Relaxed structures: In2GaAl3Sb6

In In2GaAl3Sb6, one Al atom in 9 (site 1 of 2) was replaced by Ge or Pb. All runs used one cell of 36 atoms, in which the atoms and the lattice relaxed.

In2GaAl3Sb6 (started in P1), relaxed in HSE06:
{"group": "C2", "cell": {"a": 14.041, "b": 6.289, "c": 8.889, "beta": 108.35}, "sites": [["Al", "2b", 0, 0.6658, 0.5], ["Al", "4c", 0.1662, 0.1674, 0.837], ["Ga", "2a", 0, 0.6675, 0], ["In", "4c", 0.1654, 0.1661, 0.3288], ["Sb", "4c", 0.0063, 0.9062, 0.7547], ["Sb", "4c", 0.1609, 0.4132, 0.5892], ["Sb", "4c", 0.1655, 0.4305, 0.0742]]}

Ge substituting for Al (site 1 of 2) in In2GaAl3Sb6 (P1), 1 in 9, relaxed in r2SCAN (doubtful: the k-mesh, or the interpolation on it, may be too coarse):
36
Lattice="4.2518 -3.1426 8.4477 -2.792 6.3129 8.4579 -7.0801 -9.4826 -0.0023" pbc="T T T"
Sb -5.046 -6.873 0.764
In -2.826 -5.269 1.45
Sb -0.617 -0.592 2.159
Al -5.693 -8.414 2.861
Sb -3.539 -3.596 3.603
Ga -1.426 -2.086 4.223
Sb 0.685 -3.606 4.843
Sb -6.346 -6.74 4.855
Al -4.218 -5.255 5.609
Sb -2.19 -6.9 6.293
Sb -2.187 -0.595 6.302
In -0.002 -5.273 7.02
In -7.04 -2.099 7.013
In -0.005 1.052 6.983
Sb -4.85 -10.009 7.701
Sb -4.832 -3.707 7.71
Sb -4.816 2.603 7.7
Al -2.801 -8.427 8.439
Al -2.813 -2.111 8.457
Al -2.812 4.198 8.466
Sb -0.796 -3.702 9.209
Sb -0.779 2.616 9.197
In -5.635 -5.288 9.899
In 1.432 -2.124 9.896
Sb -3.438 -6.911 10.594
Sb -3.427 -0.59 10.609
Al -1.415 -5.259 11.3
Al -1.395 1.055 11.288
Sb -6.323 -3.573 12.043
Sb 0.731 -0.427 12.042
Ga -4.23 -8.415 12.654
Ga -4.19 -2.089 12.693
Sb -2.073 -3.585 13.3
Ge -7.027 -5.27 14.048
Al 0.047 -2.089 14.048
Sb -4.961 -6.912 14.758

Ge substituting for Al (site 1 of 2) in In2GaAl3Sb6 (P1), 1 in 9, relaxed in PBEsol (doubtful: the k-mesh, or the interpolation on it, may be too coarse):
36
Lattice="4.2384 -3.1299 8.4104 -2.77 6.2829 8.4122 -7.0601 -9.4512 -0.0038" pbc="T T T"
Sb -5.026 -6.854 0.765
In -2.82 -5.252 1.443
Sb -0.614 -0.59 2.15
Al -5.68 -8.389 2.854
Sb -3.521 -3.585 3.586
Ga -1.418 -2.08 4.203
Sb -6.328 -6.711 4.834
Sb 0.69 -3.586 4.827
Al -4.203 -5.24 5.582
Sb -2.182 -6.876 6.262
Sb -2.173 -0.594 6.272
In 0.003 1.042 6.944
In -0.001 -5.257 6.985
In -7.006 -2.098 6.973
Sb -4.831 -9.977 7.663
Sb -4.811 -3.698 7.677
Sb -4.792 2.583 7.657
Al -2.786 -8.401 8.397
Al -2.799 -2.103 8.417
Al -2.797 4.179 8.416
Sb -0.767 2.604 9.145
Sb -0.79 -3.692 9.163
In -5.614 -5.279 9.849
In 1.43 -2.124 9.845
Sb -3.424 -6.891 10.541
Sb -3.41 -0.591 10.561
Al -1.405 -5.25 11.244
Al -1.382 1.046 11.229
Sb -6.292 -3.571 11.986
Sb 0.736 -0.428 11.977
Ga -4.218 -8.389 12.588
Ga -4.165 -2.094 12.631
Sb -2.056 -3.579 13.235
Ge -6.993 -5.261 13.976
Al 0.057 -2.088 13.972
Sb -4.937 -6.886 14.682

Ge substituting for Al (site 1 of 2) in In2GaAl3Sb6 (P1), 1 in 9, relaxed in r2SCAN+rVV10 (doubtful: the k-mesh, or the interpolation on it, may be too coarse):
36
Lattice="4.2347 -3.1289 8.412 -2.777 6.2871 8.4209 -7.0492 -9.4439 -0.0046" pbc="T T T"
Sb -5.024 -6.846 0.759
In -2.815 -5.248 1.444
Sb -0.613 -0.589 2.151
Al -5.667 -8.38 2.849
Sb -3.521 -3.579 3.586
Ga -1.418 -2.077 4.204
Sb -6.318 -6.709 4.832
Sb 0.682 -3.589 4.822
Al -4.198 -5.233 5.583
Sb -2.179 -6.872 6.263
Sb -2.175 -0.593 6.273
In 0.001 -5.251 6.988
In -7.006 -2.091 6.98
In -0.001 1.047 6.952
Sb -4.826 -9.969 7.666
Sb -4.809 -3.692 7.677
Sb -4.792 2.591 7.666
Al -2.788 -8.391 8.401
Al -2.799 -2.1 8.42
Al -2.797 4.183 8.428
Sb -0.791 -3.687 9.168
Sb -0.773 2.604 9.156
In -5.61 -5.266 9.857
In 1.427 -2.116 9.853
Sb -3.422 -6.883 10.547
Sb -3.409 -0.588 10.563
Al -1.387 1.051 11.24
Al -1.407 -5.238 11.251
Sb -6.291 -3.557 11.991
Sb 0.732 -0.423 11.989
Ga -4.209 -8.379 12.598
Ga -4.168 -2.081 12.637
Sb -2.061 -3.568 13.242
Ge -6.992 -5.25 13.984
Al 0.052 -2.08 13.985
Sb -4.935 -6.883 14.691

Ge substituting for Al (site 1 of 2) in In2GaAl3Sb6 (P1), 1 in 9, relaxed in HSE06:
36
Lattice="4.2422 -3.1606 8.4538 -2.7936 6.3003 8.4499 -7.0317 -9.4579 0.0107" pbc="T T T"
Sb -5.024 -6.843 0.754
In -2.802 -5.261 1.451
Sb -0.618 -0.591 2.156
Al -5.635 -8.394 2.849
Sb -3.529 -3.589 3.591
Ga -1.414 -2.093 4.22
Sb 0.663 -3.641 4.839
Sb -6.301 -6.749 4.859
Al -4.188 -5.246 5.596
Sb -2.18 -6.897 6.307
Sb -2.168 -0.596 6.303
In 0.009 -5.277 7.028
In -7.002 -2.102 7.019
In 0.006 1.052 7
Sb -4.817 -9.988 7.736
Sb -4.794 -3.709 7.696
Sb -4.805 2.6 7.703
Al -2.792 -8.404 8.462
Al -2.787 -2.119 8.452
Al -2.789 4.18 8.469
Sb -0.775 -3.704 9.216
Sb -0.773 2.595 9.218
In -5.59 -5.267 9.895
In 1.439 -2.116 9.914
Sb -3.419 -6.9 10.622
Sb -3.418 -0.605 10.6
Al -1.402 -5.252 11.309
Al -1.394 1.033 11.296
Sb -6.293 -3.564 12.021
Sb 0.722 -0.448 12.066
Ga -4.181 -8.422 12.686
Ga -4.177 -2.091 12.69
Sb -2.067 -3.596 13.315
Ge -6.982 -5.276 14.055
Al 0.054 -2.109 14.066
Sb -4.907 -6.947 14.788

Pb substituting for Al (site 1 of 2) in In2GaAl3Sb6 (P1), 1 in 9, relaxed in r2SCAN:
36
Lattice="4.2741 -3.1803 8.492 -2.8105 6.3407 8.4864 -7.0872 -9.523 0.0099" pbc="T T T"
Sb -5.074 -6.867 0.732
In -2.828 -5.297 1.454
Sb -0.624 -0.589 2.177
Al -5.678 -8.435 2.82
Sb -3.588 -3.607 3.589
Ga -1.477 -2.109 4.221
Sb 0.512 -3.762 4.817
Sb -6.324 -6.821 4.865
Al -4.214 -5.286 5.599
Al -4.223 1.054 5.659
Sb -2.214 -6.961 6.323
Sb -2.187 -0.605 6.326
In -0.034 1.088 7.038
In -0.025 -5.349 7.075
In -7.008 -2.113 7.058
Sb -4.794 -3.739 7.706
Sb -4.842 2.624 7.743
Sb -4.918 -9.949 7.921
Al -2.82 -8.431 8.52
Al -2.785 -2.15 8.479
Al -2.809 4.185 8.546
Sb -0.769 -3.733 9.263
Sb -0.785 2.62 9.284
In -5.616 -5.313 9.894
In 1.436 -2.134 10.017
Sb -3.425 -0.605 10.609
Sb -3.446 -6.939 10.691
Al -1.404 1.006 11.332
Al -1.429 -5.275 11.363
Sb -6.276 -3.475 11.92
Sb 0.73 -0.446 12.164
Ga -4.176 -8.521 12.739
Ga -4.172 -2.07 12.718
Sb -2.082 -3.605 13.375
Pb -7.026 -5.324 14.111
Sb -4.787 -7.11 14.913

Pb substituting for Al (site 1 of 2) in In2GaAl3Sb6 (P1), 1 in 9, relaxed in PBEsol:
36
Lattice="4.2523 -3.1564 8.4541 -2.7992 6.3225 8.461 -7.064 -9.4882 0.0026" pbc="T T T"
Sb -5.049 -6.848 0.734
In -2.821 -5.275 1.449
Sb -0.622 -0.584 2.167
Al -5.671 -8.403 2.816
Sb -3.563 -3.591 3.578
Ga -1.468 -2.085 4.209
Sb -6.307 -6.78 4.846
Sb 0.526 -3.732 4.797
Al -4.202 -5.26 5.58
Al -4.205 1.051 5.635
Sb -2.204 -6.922 6.292
Sb -2.181 -0.597 6.307
In -0.024 -5.318 7.048
In -6.989 -2.091 7.029
In -0.038 1.089 7.003
Sb -4.791 -3.716 7.678
Sb -4.824 2.613 7.716
Sb -4.903 -9.913 7.872
Al -2.803 -8.392 8.474
Al -2.789 -2.129 8.45
Al -2.811 4.182 8.513
Sb -0.778 -3.71 9.221
Sb -0.781 2.622 9.236
In -5.602 -5.289 9.855
In 1.418 -2.125 9.973
Sb -3.434 -6.903 10.634
Sb -3.423 -0.595 10.578
Al -1.424 -5.25 11.313
Al -1.399 1.014 11.281
Sb -6.26 -3.469 11.89
Sb 0.721 -0.432 12.106
Ga -4.178 -8.472 12.667
Ga -4.156 -2.057 12.682
Sb -2.072 -3.582 13.315
Pb -7.013 -5.289 14.059
Sb -4.792 -7.051 14.834

Pb substituting for Al (site 1 of 2) in In2GaAl3Sb6 (P1), 1 in 9, relaxed in r2SCAN+rVV10:
36
Lattice="4.2576 -3.1673 8.453 -2.7967 6.3142 8.4457 -7.0564 -9.4831 0.0085" pbc="T T T"
Sb -5.052 -6.838 0.728
In -2.815 -5.277 1.45
Sb -0.622 -0.586 2.169
Al -5.652 -8.402 2.807
Sb -3.574 -3.589 3.571
Ga -1.472 -2.1 4.201
Sb -6.295 -6.792 4.84
Sb 0.509 -3.743 4.795
Al -4.194 -5.265 5.572
Al -4.203 1.048 5.633
Sb -2.202 -6.932 6.291
Sb -2.176 -0.603 6.295
In -0.022 -5.328 7.041
In -6.974 -2.103 7.023
In -0.034 1.084 7.003
Sb -4.772 -3.724 7.671
Sb -4.82 2.612 7.708
Sb -4.897 -9.907 7.882
Al -2.769 -2.142 8.439
Al -2.806 -8.396 8.477
Al -2.799 4.171 8.505
Sb -0.761 -3.719 9.219
Sb -0.784 2.61 9.239
In -5.593 -5.294 9.847
In 1.431 -2.126 9.97
Sb -3.43 -6.912 10.639
Sb -3.406 -0.602 10.558
Al -1.424 -5.254 11.31
Al -1.392 1.001 11.279
Sb -6.243 -3.458 11.86
Sb 0.731 -0.443 12.109
Ga -4.154 -8.486 12.676
Ga -4.149 -2.06 12.658
Sb -2.072 -3.587 13.313
Pb -6.99 -5.302 14.042
Sb -4.759 -7.081 14.841

Pb substituting for Al (site 1 of 2) in In2GaAl3Sb6 (P1), 1 in 9, relaxed in HSE06:
36
Lattice="4.2653 -3.172 8.4887 -2.8058 6.3341 8.4874 -7.0711 -9.506 0.0061" pbc="T T T"
Sb -5.064 -6.85 0.725
In -2.822 -5.287 1.45
Sb -0.623 -0.586 2.171
Al -5.664 -8.416 2.809
Sb -3.58 -3.603 3.581
Ga -1.47 -2.104 4.219
Sb 0.514 -3.765 4.813
Sb -6.31 -6.813 4.86
Al -4.208 -5.275 5.59
Al -4.213 1.054 5.664
Sb -2.214 -6.945 6.322
Sb -2.178 -0.6 6.328
In -0.03 1.093 7.044
In -0.027 -5.335 7.073
In -6.994 -2.107 7.058
Sb -4.78 -3.73 7.695
Sb -4.834 2.623 7.746
Sb -4.905 -9.927 7.918
Al -2.817 -8.405 8.518
Al -2.781 -2.142 8.475
Al -2.799 4.18 8.545
Sb -0.767 -3.72 9.259
Sb -0.778 2.617 9.289
In -5.602 -5.291 9.884
In 1.432 -2.122 10.015
Sb -3.422 -0.601 10.604
Sb -3.438 -6.912 10.687
Al -1.402 1.007 11.331
Al -1.424 -5.257 11.358
Sb -6.269 -3.467 11.911
Sb 0.723 -0.445 12.164
Ga -4.167 -8.498 12.734
Ga -4.167 -2.062 12.716
Sb -2.075 -3.598 13.374
Pb -7.012 -5.308 14.11
Sb -4.774 -7.094 14.911
